Relaxed structures: AlGaP2

In AlGaP2, every P atom was replaced by N, As or Sb. Each began in the structure of AlGaP2, and the atoms and the lattice relaxed within its symmetry.

AlGaN2 (P3m1), relaxed in PBE (VASP):
{"group": "P3m1", "cell": {"a": 3.173, "c": 10.276}, "sites": [["Al", "1a", 0, 0, 0.7452], ["Al", "1c", "2/3", "1/3", 0.5024], ["Ga", "1a", 0, 0, 0.2528], ["Ga", "1c", "2/3", "1/3", 0.9959], ["N", "1a", 0, 0, 0.4461], ["N", "1a", 0, 0, 0.9309], ["N", "1c", "2/3", "1/3", 0.1885], ["N", "1c", "2/3", "1/3", 0.6881]]}

AlGaAs2 (P3m1), relaxed in PBE (VASP):
{"group": "P3m1", "cell": {"a": 4.05, "c": 13.322}, "sites": [["Al", "1a", 0, 0, 0.7494], ["Al", "1c", "2/3", "1/3", 0.5002], ["As", "1a", 0, 0, 0.4383], ["As", "1a", 0, 0, 0.9365], ["As", "1c", "2/3", "1/3", 0.1875], ["As", "1c", "2/3", "1/3", 0.6872], ["Ga", "1a", 0, 0, 0.2507], ["Ga", "1c", "2/3", "1/3", 0.0001]]}

AlGaSb2 (P3m1), relaxed in PBE (VASP):
{"group": "P3m1", "cell": {"a": 4.39, "c": 14.44}, "sites": [["Al", "1a", 0, 0, 0.7502], ["Al", "1c", "2/3", "1/3", 0.4997], ["Ga", "1a", 0, 0, 0.25], ["Ga", "1c", "2/3", "1/3", 0.0006], ["Sb", "1a", 0, 0, 0.437], ["Sb", "1a", 0, 0, 0.9377], ["Sb", "1c", "2/3", "1/3", 0.1874], ["Sb", "1c", "2/3", "1/3", 0.6872]]}

AlGaAs2 (P3m1), held on the lattice of AlGaP2, relaxed in PBE (VASP):
{"group": "P3m1", "cell": {"a": 3.885, "c": 12.775}, "sites": [["Al", "1a", 0, 0, 0.7496], ["Al", "1c", "2/3", "1/3", 0.5001], ["As", "1a", 0, 0, 0.4379], ["As", "1a", 0, 0, 0.9367], ["As", "1c", "2/3", "1/3", 0.1875], ["As", "1c", "2/3", "1/3", 0.6871], ["Ga", "1a", 0, 0, 0.2507], ["Ga", "1c", "2/3", "1/3", 0.0005]]}
